Relaxed structures: Nb2MoZn

The amount of Cu in Nb2MoZn was varied, by putting it in place of one Zn atom in cells of 40 and 16 atoms. In each cell the atoms and the lattice relaxed.

Nb2MoZn (P4/mmm), relaxed in r2SCAN+SOC:
{"group": "P4/mmm", "cell": {"a": 3.28, "c": 6.096}, "sites": [["Mo", "1c", 0.5, 0.5, 0], ["Nb", "2g", 0, 0, 0.2477], ["Zn", "1d", 0.5, 0.5, 0.5]]}

Nb2MoZn (P4/mmm), relaxed in HSE06:
{"group": "P4/mmm", "cell": {"a": 3.265, "c": 6.128}, "sites": [["Mo", "1c", 0.5, 0.5, 0], ["Nb", "2g", 0, 0, 0.2444], ["Zn", "1d", 0.5, 0.5, 0.5]]}

Cu substituting for Zn in Nb2MoZn (P4/mmm), 10% Cu, relaxed in r2SCAN:
{"group": "I4/m", "cell": {"a": 10.372, "c": 12.154}, "sites": [["Cu", "2b", 0, 0, 0.5], ["Mo", "4e", 0, 0, 0.2497], ["Mo", "16i", 0.1001, 0.7001, 0.2501], ["Nb", "8g", 0, 0.5, 0.1265], ["Nb", "16i", 0.0993, 0.1983, 0.3745], ["Nb", "16i", 0.0999, 0.2002, 0.1266], ["Zn", "2a", 0, 0, 0], ["Zn", "8h", 0.0999, 0.7, 0.5], ["Zn", "8h", 0.1005, 0.6998, 0]]}

Cu substituting for Zn in Nb2MoZn (P4/mmm), 10% Cu, relaxed in PBEsol:
{"group": "I4/m", "cell": {"a": 10.3, "c": 12.039}, "sites": [["Cu", "2b", 0, 0, 0.5], ["Mo", "4e", 0, 0, 0.2499], ["Mo", "16i", 0.1001, 0.7001, 0.2502], ["Nb", "8g", 0, 0.5, 0.1261], ["Nb", "16i", 0.0993, 0.1984, 0.3748], ["Nb", "16i", 0.0999, 0.2002, 0.1264], ["Zn", "2a", 0, 0, 0], ["Zn", "8h", 0.1, 0.7, 0.5], ["Zn", "8h", 0.1004, 0.7, 0]]}

Cu substituting for Zn in Nb2MoZn (P4/mmm), 10% Cu, relaxed in r2SCAN+SOC:
{"group": "I4/m", "cell": {"a": 10.372, "c": 12.155}, "sites": [["Cu", "2b", 0, 0, 0.5], ["Mo", "4e", 0, 0, 0.2496], ["Mo", "16i", 0.1001, 0.7001, 0.2501], ["Nb", "8g", 0, 0.5, 0.1264], ["Nb", "16i", 0.0993, 0.1983, 0.3745], ["Nb", "16i", 0.0999, 0.2002, 0.1265], ["Zn", "2a", 0, 0, 0], ["Zn", "8h", 0.0999, 0.7, 0.5], ["Zn", "8h", 0.1005, 0.6998, 0]]}

Cu substituting for Zn in Nb2MoZn (P4/mmm), 10% Cu, relaxed in HSE06:
{"group": "I4/m", "cell": {"a": 10.324, "c": 12.23}, "sites": [["Cu", "2b", 0, 0, 0.5], ["Mo", "4e", 0, 0, 0.2496], ["Mo", "16i", 0.1001, 0.7001, 0.2501], ["Nb", "8g", 0, 0.5, 0.1282], ["Nb", "16i", 0.0994, 0.198, 0.3729], ["Nb", "16i", 0.0999, 0.2003, 0.1283], ["Zn", "2a", 0, 0, 0], ["Zn", "8h", 0.0997, 0.7, 0.5], ["Zn", "8h", 0.1006, 0.6997, 0]]}

Cu substituting for Zn in Nb2MoZn (P4/mmm), 25% Cu, relaxed in r2SCAN:
{"group": "I4/mmm", "cell": {"a": 6.551, "c": 12.119}, "sites": [["Cu", "2b", 0, 0, 0.5], ["Mo", "4d", 0, 0.5, 0.25], ["Mo", "4e", 0, 0, 0.2493], ["Nb", "16m", 0.2481, 0.2481, 0.3743], ["Zn", "2a", 0, 0, 0], ["Zn", "4c", 0, 0.5, 0]]}

Cu substituting for Zn in Nb2MoZn (P4/mmm), 25% Cu, relaxed in PBEsol:
{"group": "I4/mmm", "cell": {"a": 6.507, "c": 12.002}, "sites": [["Cu", "2b", 0, 0, 0.5], ["Mo", "4d", 0, 0.5, 0.25], ["Mo", "4e", 0, 0, 0.2493], ["Nb", "16m", 0.2482, 0.2482, 0.3745], ["Zn", "2a", 0, 0, 0], ["Zn", "4c", 0, 0.5, 0]]}

Cu substituting for Zn in Nb2MoZn (P4/mmm), 25% Cu, relaxed in r2SCAN+SOC:
{"group": "I4/mmm", "cell": {"a": 6.551, "c": 12.12}, "sites": [["Cu", "2b", 0, 0, 0.5], ["Mo", "4d", 0, 0.5, 0.25], ["Mo", "4e", 0, 0, 0.2493], ["Nb", "16m", 0.2481, 0.2481, 0.3744], ["Zn", "2a", 0, 0, 0], ["Zn", "4c", 0, 0.5, 0]]}

Cu substituting for Zn in Nb2MoZn (P4/mmm), 25% Cu, relaxed in HSE06:
{"group": "I4/mmm", "cell": {"a": 6.517, "c": 12.206}, "sites": [["Cu", "2b", 0, 0, 0.5], ["Mo", "4d", 0, 0.5, 0.25], ["Mo", "4e", 0, 0, 0.2492], ["Nb", "16m", 0.2479, 0.2479, 0.3725], ["Zn", "2a", 0, 0, 0], ["Zn", "4c", 0, 0.5, 0]]}
